Crystal record: IrRh2Pt12 (I4/m)

IrRh2Pt12 was derived from RhPt4 (I4/m) by replacing 33.3% of the Rh by Ir in an ordered pattern.

How was it computed?
We optimised the atoms and lattice with plane-wave r2SCAN in VASP, keeping the symmetry. For comparison we relaxed it with the machine-learned potential PET-OMat-S and vdW-DF2 (VASP).

Computing times, on virtual CPUs of a shared AMD EPYC server
Method | k-points | One run
r2SCAN (VASP) | 5×5×5 | not given
r2SCAN (GPAW) | 5×5×5 | 7.9 min on 8 CPUs
vdW-DF2 (VASP) | 5×5×5 | not given
rSCAN (VASP) | 5×5×5 | not given
PET-OMat-S | n/a | under 1 s on 1 CPU
One run is the wall time to compute the 15-atom cell from scratch, at fixed geometry with those k-points, plus any analysis of its bands, orbitals and charges, which differs between methods.

vdW-DF2 is the second nonlocal van der Waals functional, made for molecules. The density of states is a broadened average over interpolated bands, and can be 20% or more from the value at the Fermi level itself.

Where are the atoms?
The crystal is tetragonal (I4/m). Its primitive cell in POSCAR format:
IrRh2Pt12
1.0
0 6.2038 0
6.2038 0 0
-3.1019 -3.1019 -5.8675
Ir Rh Pt
1 2 12
Direct
0 0 0
0.3344 0.3344 0.6687
0.6656 0.6656 0.3313
0.2025 0.3968 0
0.5349 0.7341 0.6662
0.8687 0.0679 0.3338
0.1313 0.9321 0.6662
0.4651 0.2659 0.3338
0.7975 0.6032 0
0.6032 0.2025 0
0.9321 0.5349 0.6662
0.2659 0.8687 0.3338
0.7341 0.1313 0.6662
0.0679 0.4651 0.3338
0.3968 0.7975 0

What does the calculation predict?
Method | Formation energy (eV/atom) | Volume per atom (Å³) | Bulk modulus (GPa) | Density of states within 0.4 eV of E_F (states/eV per atom)
r2SCAN | 0.009 | 15.05 | n/a | 1.48
PET-OMat-S | 0.003 | 15.33 | 239 | n/a
vdW-DF2 | 0.012 | 16.99 | n/a | 1.78

It has no band gap in r2SCAN, and the states at the Fermi level are mainly Pt d and Rh d.

What is known of its stability?
At 0 K, PET-OMat-S finds no imaginary vibration in a supercell of 60 atoms.